Relaxed structures: CdHgSSe

One point defect at a time was put into CdHgSSe: S vacancy; Hg-on-Cd antisite; Cd interstitial. The perfect cell has 28 atoms. Its lattice was held, and the atoms relaxed.

A neutral S vacancy in CdHgSSe (R3m), 28-atom cell, relaxed in PBEsol (VASP):
{"group": "R3", "cell": {"a": 11.211, "c": 20.72}, "sites": [["Cd", "3a", 0, 0, 0.9761], ["Cd", "9b", 0.0452, 0.2402, 0.6722], ["Cd", "9b", 0.1484, 0.7179, 0.0083], ["Hg", "3a", 0, 0, 0.4995], ["Hg", "9b", 0.0329, 0.1728, 0.1626], ["Hg", "9b", 0.15, 0.7301, 0.4917], ["S", "9b", 0.0616, 0.2543, 0.7944], ["S", "9b", 0.1453, 0.7299, 0.1295], ["Se", "3a", 0, 0, 0.6286], ["Se", "9b", 0.0503, 0.2354, 0.2914], ["Se", "9b", 0.136, 0.7146, 0.6235]]}

A neutral Hg-on-Cd antisite in CdHgSSe (R3m), 28-atom cell, relaxed in PBEsol (VASP):
{"group": "R3", "cell": {"a": 11.211, "c": 20.72}, "sites": [["Cd", "9b", 0.0476, 0.238, 0.67], ["Cd", "9b", 0.1432, 0.7143, 0.0034], ["Hg", "3a", 0, 0, 0.0033], ["Hg", "3a", 0, 0, 0.4965], ["Hg", "9b", 0.0474, 0.2383, 0.1635], ["Hg", "9b", 0.1427, 0.7143, 0.4962], ["S", "3a", 0, 0, 0.1261], ["S", "9b", 0.0476, 0.238, 0.7919], ["S", "9b", 0.1432, 0.7147, 0.1252], ["Se", "3a", 0, 0, 0.6248], ["Se", "9b", 0.0476, 0.2382, 0.2918], ["Se", "9b", 0.1415, 0.7145, 0.6245]]}

A neutral Cd interstitial in CdHgSSe (R3m), 28-atom cell, relaxed in PBEsol (VASP):
29
Lattice="2.1186 -6.1159 6.9068 4.2372 4.8927 6.9068 -6.3558 1.2232 6.9068" pbc="T T T"
S 1.894 1.334 4.245
S 1.006 -3.04 4.314
Hg -1.98 -1.167 4.655
Cd -0.138 -2.361 6.497
Cd 1.934 1.256 6.742
Cd -2.207 1.311 6.842
Se 1.968 -3.568 7.697
Se 2.149 3.702 7.72
Se -4.338 -0.006 7.805
Se -0.11 -0.001 7.752
Cd 3.794 2.634 9.408
Hg 1.784 -3.739 10.292
Hg -2.293 -3.367 10.374
Hg 0.245 0.12 10.376
Hg -2.189 3.464 10.447
Hg -3.859 0.266 10.459
Hg 4.28 -0.562 10.641
S -0.28 -4.674 11.252
S 2.08 -1.332 11.344
S -1.912 -1.045 11.268
S -0.102 2.432 11.26
Cd -4.233 -4.77 13.639
Cd -2.232 -1.134 13.764
Cd -0.147 2.38 13.764
Cd 1.997 -1.169 13.905
Se 2.077 1.314 14.64
Se -0.138 -2.388 14.724
Se -2.31 1.317 14.817
S 0.182 -0.183 18.067
